Relaxed structures: CoO

In CoO, every Co atom was replaced by Mg, Ni, Cu or Zn. Each began in the structure of CoO, and the atoms and the lattice relaxed within its symmetry.

CoO (Cmc21), spin-polarized, relaxed in PBE (VASP) (doubtful):
{"group": "Cmc2_1", "cell": {"a": 3.197, "b": 5.369, "c": 5.297}, "sites": [["Co", "4a", 0, 0.3339, 0.503], ["O", "4a", 0, 0.3296, 0.872]]}

MgO (Cmc21), relaxed in PBE (VASP):
{"group": "Cmc2_1", "cell": {"a": 3.312, "b": 5.736, "c": 5.113}, "sites": [["Mg", "4a", 0, 0.3334, 0.4915], ["O", "4a", 0, 0.3333, 0.8836]]}

NiO (Cmc21), spin-polarized, relaxed in PBE (VASP):
{"group": "Cmc2_1", "cell": {"a": 3.1, "b": 5.24, "c": 5.372}, "sites": [["Ni", "4a", 0, 0.3699, 0.5123], ["O", "4a", 0, 0.2975, 0.8628]]}

CuO (Cmc21), relaxed in PBE (VASP):
{"group": "Cmc2_1", "cell": {"a": 3.152, "b": 5.466, "c": 5.391}, "sites": [["Cu", "4a", 0, 0.3334, 0.0082], ["O", "4a", 0, 0.3335, 0.3669]]}

MgO (Cmc21), held on the lattice of CoO, relaxed in PBE (VASP):
{"group": "Cmc2_1", "cell": {"a": 3.197, "b": 5.369, "c": 5.297}, "sites": [["Mg", "4a", 0, 0.3315, 0.5018], ["O", "4a", 0, 0.3301, 0.8733]]}
